TaIrO4 (P21/c)

The starting structure is that of IrO2 (Pa-3), with 1/2 of the Ir replaced by Ta in one ordered arrangement.

Method
PBE: plane-wave DFT (VASP), gave the structure
MACE-MPA-0: machine-learned potential, relaxed for itself

Computing times, on virtual CPUs of a shared server
Method | k-points | One run
PBE (VASP) | 7×7×7 | 3.3 min on 2 CPUs
MACE-MPA-0 | n/a | under 1 s on 1 CPU
One run is the wall time to compute the 12-atom cell from scratch, at fixed geometry with those k-points, plus any analysis of its bands, orbitals and charges, which differs between methods.

A machine-learned potential finds that this structure, once disturbed, distorts and gains at least 27 meV per atom. Spin-orbit coupling is left out of the properties listed below, though the crystal holds Ir.

Properties
Band gap (eV): PBE gives 0.29
Formation energy (eV/atom): PBE gives −1.708
Volume per atom (Å³): PBE gives 10.52, MACE-MPA-0 gives 10.61
Bulk modulus (GPa): MACE-MPA-0 gives 262

Stability
At 0 K, MACE-MPA-0 finds it unstable, with imaginary vibration at the zone centre (down to 77i cm⁻¹).

Structure
The crystal is monoclinic (P21/c). Its primitive cell in POSCAR format:
TaIrO4
1.0
5.0368 0 0.0088
0 4.9976 0
0.0089 0 5.0155
O Ta Ir
8 2 2
Direct
0.1519 0.8473 0.3456
0.8481 0.3473 0.1544
0.3335 0.1592 0.8438
0.6665 0.6592 0.6562
0.8481 0.1527 0.6544
0.1519 0.6527 0.8456
0.6665 0.8408 0.1562
0.3335 0.3408 0.3438
0 0.5 0.5
0 0 0
0.5 0.5 0
0.5 0 0.5

Ta has 6 O at 2.01 to 2.05 Å; Ir has 6 O at 2.05 to 2.07 Å.